Relaxed structures: MgZnRhO4

In MgZnRhO4, one Rh atom in 4 was replaced by Fe or Ir. All runs used one cell of 28 atoms, in which the atoms and the lattice relaxed.

MgZnRhO4 (Imma), spin-polarized, relaxed in r2SCAN:
{"group": "Imma", "cell": {"a": 5.894, "b": 6.085, "c": 8.382}, "sites": [["Mg", "4c", 0.25, 0.25, 0.25], ["O", "8h", 0, 0.0181, 0.2351], ["O", "8i", 0.2264, 0.25, 0.0015], ["Rh", "4a", 0, 0, 0], ["Zn", "4e", 0, 0.25, 0.6412]]}

MgZnRhO4 (Imma), spin-polarized, relaxed in PBEsol (doubtful):
{"group": "Imma", "cell": {"a": 5.884, "b": 6.065, "c": 8.371}, "sites": [["Mg", "4c", 0.25, 0.25, 0.25], ["O", "8h", 0, 0.0186, 0.2357], ["O", "8i", 0.2242, 0.25, 0.9995], ["Rh", "4a", 0, 0, 0], ["Zn", "4e", 0, 0.25, 0.6424]]}

MgZnRhO4 (Imma), spin-polarized, relaxed in HSE06:
{"group": "Imma", "cell": {"a": 5.902, "b": 6.071, "c": 8.399}, "sites": [["Mg", "4c", 0.25, 0.25, 0.25], ["O", "8h", 0, 0.017, 0.2312], ["O", "8i", 0.2249, 0.25, 0.0027], ["Rh", "4a", 0, 0, 0], ["Zn", "4e", 0, 0.25, 0.6407]]}

Fe substituting for Rh in MgZnRhO4 (Imma), 1 in 4, spin-polarized, relaxed in r2SCAN:
{"group": "P2/m", "cell": {"a": 6.048, "b": 5.909, "c": 8.341, "beta": 90.05}, "sites": [["Fe", "1d", 0.5, 0, 0], ["Mg", "4o", 0.2514, 0.2512, 0.7526], ["O", "2m", 0.0192, 0, 0.7649], ["O", "2m", 0.4852, 0, 0.7799], ["O", "2n", 0.0191, 0.5, 0.7349], ["O", "2n", 0.4844, 0.5, 0.7352], ["O", "4o", 0.2497, 0.2265, 0.9987], ["O", "4o", 0.2514, 0.2706, 0.5025], ["Rh", "1a", 0, 0, 0], ["Rh", "1f", 0, 0.5, 0.5], ["Rh", "1h", 0.5, 0.5, 0.5], ["Zn", "2m", 0.2512, 0, 0.3573], ["Zn", "2n", 0.2468, 0.5, 0.1373]]}

Fe substituting for Rh in MgZnRhO4 (Imma), 1 in 4, spin-polarized, relaxed in PBEsol (doubtful):
{"group": "P2/m", "cell": {"a": 5.988, "b": 5.873, "c": 8.355, "beta": 90.11}, "sites": [["Fe", "1d", 0.5, 0, 0], ["Mg", "4o", 0.2518, 0.2502, 0.2482], ["O", "2m", 0.0191, 0, 0.2346], ["O", "2m", 0.4861, 0, 0.2205], ["O", "2n", 0.0177, 0.5, 0.2623], ["O", "2n", 0.4813, 0.5, 0.2643], ["O", "4o", 0.2509, 0.2714, 0.4989], ["O", "4o", 0.2618, 0.2178, 0.9992], ["Rh", "1a", 0, 0, 0], ["Rh", "1f", 0, 0.5, 0.5], ["Rh", "1h", 0.5, 0.5, 0.5], ["Zn", "2m", 0.2515, 0, 0.6434], ["Zn", "2n", 0.2525, 0.5, 0.8612]]}

Fe substituting for Rh in MgZnRhO4 (Imma), 1 in 4, spin-polarized, relaxed in HSE06 (doubtful):
{"group": "P2/m", "cell": {"a": 6.012, "b": 5.889, "c": 8.356, "beta": 90.0}, "sites": [["Fe", "1d", 0.5, 0, 0], ["Mg", "4o", 0.2534, 0.2493, 0.7523], ["O", "2m", 0.0191, 0, 0.7684], ["O", "2m", 0.486, 0, 0.781], ["O", "2n", 0.0172, 0.5, 0.7329], ["O", "2n", 0.4833, 0.5, 0.7315], ["O", "4o", 0.2508, 0.2728, 0.5031], ["O", "4o", 0.2593, 0.2181, 0.9991], ["Rh", "1a", 0, 0, 0], ["Rh", "1f", 0, 0.5, 0.5], ["Rh", "1h", 0.5, 0.5, 0.5], ["Zn", "2m", 0.2515, 0, 0.3565], ["Zn", "2n", 0.2518, 0.5, 0.1372]]}

Ir substituting for Rh in MgZnRhO4 (Imma), 1 in 4, spin-polarized, relaxed in r2SCAN:
{"group": "P2/m", "cell": {"a": 6.099, "b": 5.91, "c": 8.387, "beta": 90.26}, "sites": [["Ir", "1d", 0.5, 0, 0], ["Mg", "4o", 0.2462, 0.2524, 0.2516], ["O", "2m", 0.0212, 0, 0.2375], ["O", "2m", 0.4851, 0, 0.2312], ["O", "2n", 0.0173, 0.5, 0.2624], ["O", "2n", 0.4785, 0.5, 0.2631], ["O", "4o", 0.2507, 0.2734, 0.4986], ["O", "4o", 0.2523, 0.2245, 0.0007], ["Rh", "1a", 0, 0, 0], ["Rh", "1f", 0, 0.5, 0.5], ["Rh", "1h", 0.5, 0.5, 0.5], ["Zn", "2m", 0.2436, 0, 0.6379], ["Zn", "2n", 0.2525, 0.5, 0.8557]]}

Ir substituting for Rh in MgZnRhO4 (Imma), 1 in 4, spin-polarized, relaxed in PBEsol (doubtful):
{"group": "P2/m", "cell": {"a": 6.094, "b": 5.89, "c": 8.367, "beta": 90.28}, "sites": [["Ir", "1d", 0.5, 0, 0], ["Mg", "4o", 0.2471, 0.2517, 0.2518], ["O", "2m", 0.0218, 0, 0.2379], ["O", "2m", 0.4848, 0, 0.233], ["O", "2n", 0.0178, 0.5, 0.2626], ["O", "2n", 0.4778, 0.5, 0.2619], ["O", "4o", 0.2503, 0.2761, 0.5009], ["O", "4o", 0.2514, 0.2223, 0.9985], ["Rh", "1a", 0, 0, 0], ["Rh", "1f", 0, 0.5, 0.5], ["Rh", "1h", 0.5, 0.5, 0.5], ["Zn", "2m", 0.2442, 0, 0.64], ["Zn", "2n", 0.2525, 0.5, 0.8538]]}

Ir substituting for Rh in MgZnRhO4 (Imma), 1 in 4, spin-polarized, relaxed in HSE06:
{"group": "P2/m", "cell": {"a": 6.084, "b": 5.928, "c": 8.4, "beta": 90.5}, "sites": [["Ir", "1d", 0.5, 0, 0], ["Mg", "4o", 0.243, 0.2507, 0.2508], ["O", "2m", 0.0257, 0, 0.2413], ["O", "2m", 0.4891, 0, 0.2269], ["O", "2n", 0.0125, 0.5, 0.2686], ["O", "2n", 0.4776, 0.5, 0.2686], ["O", "4o", 0.2509, 0.2768, 0.4979], ["O", "4o", 0.256, 0.224, 0.0015], ["Rh", "1a", 0, 0, 0], ["Rh", "1f", 0, 0.5, 0.5], ["Rh", "1h", 0.5, 0.5, 0.5], ["Zn", "2m", 0.2377, 0, 0.6374], ["Zn", "2n", 0.2564, 0.5, 0.8583]]}
